Relaxed structures: CsIBr

The I and Br atoms of CsIBr were arranged in different patterns on the sites that they share. All patterns used one cell of 12 atoms with 8 of these sites, and the atoms and the lattice relaxed.

CsIBr (Cm), Cm order with 100% unlike pairs, relaxed in HSE06:
{"group": "Cm", "cell": {"a": 9.625, "b": 7.174, "c": 9.608, "beta": 92.29}, "sites": [["Br", "2a", 0.0817, 0.5, 0.9267], ["Br", "2a", 0.1812, 0, 0.3154], ["Cs", "2a", 0.222, 0, 0.716], ["Cs", "2a", 0.2936, 0.5, 0.2701], ["I", "2a", 0.3325, 0.5, 0.6583], ["I", "2a", 0.3889, 0, 0.1134]]}

CsIBr (Cm), Cm order with 100% unlike pairs, relaxed in PBEsol:
{"group": "Cm", "cell": {"a": 9.373, "b": 6.97, "c": 9.197, "beta": 90.52}, "sites": [["Br", "2a", 0.0958, 0.5, 0.0932], ["Br", "2a", 0.1655, 0, 0.6682], ["Cs", "2a", 0.227, 0, 0.2726], ["Cs", "2a", 0.2819, 0.5, 0.7378], ["I", "2a", 0.3403, 0.5, 0.3407], ["I", "2a", 0.3895, 0, 0.8874]]}

CsIBr (Cm), Cm order with 100% unlike pairs, relaxed in r2SCAN:
{"group": "Cm", "cell": {"a": 9.62, "b": 7.094, "c": 9.383, "beta": 90.77}, "sites": [["Br", "2a", 0.0886, 0.5, 0.916], ["Br", "2a", 0.171, 0, 0.3228], ["Cs", "2a", 0.2253, 0, 0.7242], ["Cs", "2a", 0.2861, 0.5, 0.2637], ["I", "2a", 0.3401, 0.5, 0.6601], ["I", "2a", 0.3889, 0, 0.1132]]}

CsIBr (C2/m), C2/m order with 100% unlike pairs, relaxed in PBEsol:
{"group": "C2/m", "cell": {"a": 19.792, "b": 6.841, "c": 9.902, "beta": 119.91}, "sites": [["Br", "4i", 0.0634, 0.5, 0.7109], ["Br", "4i", 0.2098, 0, 0.6706], ["Cs", "4i", 0.0907, 0, 0.864], ["Cs", "4i", 0.1532, 0.5, 0.4711], ["I", "4i", 0.1216, 0, 0.2721], ["I", "4i", 0.1825, 0.5, 0.0261]]}

CsIBr (C2/m), C2/m order with 100% unlike pairs, relaxed in r2SCAN:
{"group": "C2/m", "cell": {"a": 20.12, "b": 6.955, "c": 10.093, "beta": 119.02}, "sites": [["Br", "4i", 0.0634, 0.5, 0.7143], ["Br", "4i", 0.2124, 0, 0.6885], ["Cs", "4i", 0.0874, 0, 0.8649], ["Cs", "4i", 0.1551, 0.5, 0.4733], ["I", "4i", 0.1235, 0, 0.2728], ["I", "4i", 0.1806, 0.5, 0.0184]]}

CsIBr (C2/m), C2/m order with 50% unlike pairs, relaxed in HSE06:
{"group": "C2/m", "cell": {"a": 9.334, "b": 6.951, "c": 9.861, "beta": 91.63}, "sites": [["Br", "4i", 0.1809, 0, 0.8365], ["Cs", "4i", 0.2052, 0, 0.2033], ["I", "4i", 0.1007, 0.5, 0.3983]]}

CsIBr (C2/m), C2/m order with 50% unlike pairs, relaxed in PBEsol:
{"group": "C2/m", "cell": {"a": 9.211, "b": 6.782, "c": 9.447, "beta": 92.24}, "sites": [["Br", "4i", 0.1726, 0, 0.8371], ["Cs", "4i", 0.211, 0, 0.2125], ["I", "4i", 0.106, 0.5, 0.3948]]}

CsIBr (C2/m), C2/m order with 50% unlike pairs, relaxed in r2SCAN:
{"group": "C2/m", "cell": {"a": 9.404, "b": 6.89, "c": 9.621, "beta": 92.15}, "sites": [["Br", "4i", 0.1715, 0, 0.835], ["Cs", "4i", 0.2109, 0, 0.2098], ["I", "4i", 0.1044, 0.5, 0.3974]]}

CsIBr (Cm), Cm order with 25% unlike pairs, relaxed in HSE06:
{"group": "Cm", "cell": {"a": 20.885, "b": 7.17, "c": 9.699, "beta": 115.96}, "sites": [["Br", "2a", 0.0442, 0, 0.6343], ["Br", "2a", 0.1536, 0, 0.9651], ["Br", "2a", 0.1677, 0.5, 0.4947], ["Br", "2a", 0.455, 0.5, 0.3648], ["Cs", "2a", 0.1293, 0, 0.3304], ["Cs", "2a", 0.1359, 0.5, 0.831], ["Cs", "2a", 0.3481, 0, 0.1303], ["Cs", "2a", 0.3603, 0.5, 0.6398], ["I", "2a", 0.0518, 0.5, 0.159], ["I", "2a", 0.3299, 0, 0.4954], ["I", "2a", 0.345, 0.5, 0.0222], ["I", "2a", 0.4489, 0, 0.8521]]}

CsIBr (Cm), Cm order with 25% unlike pairs, relaxed in PBEsol:
{"group": "Cm", "cell": {"a": 20.217, "b": 6.953, "c": 9.399, "beta": 115.62}, "sites": [["Br", "2a", 0.0508, 0, 0.4506], ["Br", "2a", 0.3245, 0, 0.171], ["Br", "2a", 0.3397, 0.5, 0.6695], ["Br", "2a", 0.4517, 0.5, 0.5532], ["Cs", "2a", 0.1349, 0, 0.8939], ["Cs", "2a", 0.1416, 0.5, 0.4104], ["Cs", "2a", 0.3683, 0, 0.5802], ["Cs", "2a", 0.3751, 0.5, 0.1046], ["I", "2a", 0.0565, 0.5, 0.9473], ["I", "2a", 0.1627, 0, 0.3171], ["I", "2a", 0.1803, 0.5, 0.8252], ["I", "2a", 0.4441, 0, 0.0566]]}

CsIBr (Cm), Cm order with 25% unlike pairs, relaxed in r2SCAN:
{"group": "Cm", "cell": {"a": 20.794, "b": 7.079, "c": 9.713, "beta": 117.35}, "sites": [["Br", "2a", 0.0455, 0, 0.6392], ["Br", "2a", 0.1555, 0, 0.9772], ["Br", "2a", 0.1712, 0.5, 0.508], ["Br", "2a", 0.451, 0.5, 0.3547], ["Cs", "2a", 0.1258, 0, 0.3408], ["Cs", "2a", 0.132, 0.5, 0.8325], ["Cs", "2a", 0.3547, 0, 0.1337], ["Cs", "2a", 0.365, 0.5, 0.6355], ["I", "2a", 0.0533, 0.5, 0.1623], ["I", "2a", 0.3267, 0, 0.4828], ["I", "2a", 0.3432, 0.5, 0.008], ["I", "2a", 0.4459, 0, 0.8444]]}
